Monoclinic NaAg3Cl2I2 from first principles

This crystal was modelled from Li2ClI (I-42d) by replacing 25% of the Li by Na in an ordered pattern, then replacing Li by Ag.

The geometry is from PBEsol (our DFT code, 420 eV cutoff) under symmetry constraints. Single-point runs followed with the hybrid HSE06 (our DFT code) and the hybrid DD-RSH-CAM+SOC (our DFT code).

Computing times, on virtual CPUs of a shared AMD EPYC server
Method | k-points | One run
PBEsol (our DFT code) | 6×6×6 | 2.1 min on 1 CPU
HSE06 (our DFT code) | 3×3×3 | 92 s on 1 CPU
DD-RSH-CAM+SOC (our DFT code) | 3×3×3 | 7.3 min on 4 CPUs
One run is the wall time to compute the 8-atom cell from scratch, at fixed geometry with those k-points, plus any analysis of its bands, orbitals and charges, which differs between methods. One run of DD-RSH-CAM+SOC (our DFT code) leaves out the run for its permittivity. Semilocal runs correct the energies, forces and stresses of HSE06 (our DFT code) for a coarse k-mesh, and a single run's time leaves them out.

The formation energy's elemental references include the I2 molecule. DD-RSH-CAM is a range-separated dielectric-dependent hybrid on PBE, with full exact exchange at short range and a share 1/ε∞ at long range. Its range is here the published mean, and isn't fitted. By the cell's electronic permittivity in r2SCAN, 1/ε∞ is 26.8%. The HSE06 k-mesh is coarse, which can put its gap about 0.05 eV off.

The crystal is monoclinic (C2). Its primitive cell in JSON:
{"lattice_angstrom": [[-3.3533, 3.0148, 6.4289], [2.973, -3.0148, 6.2306], [3.3533, 3.0148, -6.4289]], "species": ["Na", "Ag", "Ag", "Ag", "Cl", "Cl", "I", "I"], "fractional": [[0.5133, 0.625, 0.3883], [0.3973, 0.8616, 0.0093], [0.1379, 0.125, 0.5129], [0.8977, 0.3884, 0.0357], [0.2439, 0.7684, 0.5336], [0.5152, 0.4816, 0.9755], [0.7759, 0.2664, 0.5352], [0.0188, 0.9836, 0.0095]]}

Property | Method and value
Band gap (eV) | PBEsol gives 1.62, HSE06 gives 2.98, DD-RSH-CAM+SOC gives 4.11
Formation energy (eV/atom) | PBEsol gives −0.674
Volume per atom (Å³) | PBEsol gives 30.15
Bulk modulus (GPa) | PBEsol gives 17

In PBEsol the gap is direct; the valence edge is mainly I p, Ag d and Cl p; the conduction edge is mainly Ag s and Na s. Local-orbital rev-vdW-DF2 in the program CP2K has no result, as its relaxation didn't settle in 14 steps. Local-orbital PBEsol in the program SIESTA has no result, as its relaxation didn't settle in 14 steps.

At 0 K, PBEsol finds a vibration that is very soft or unstable.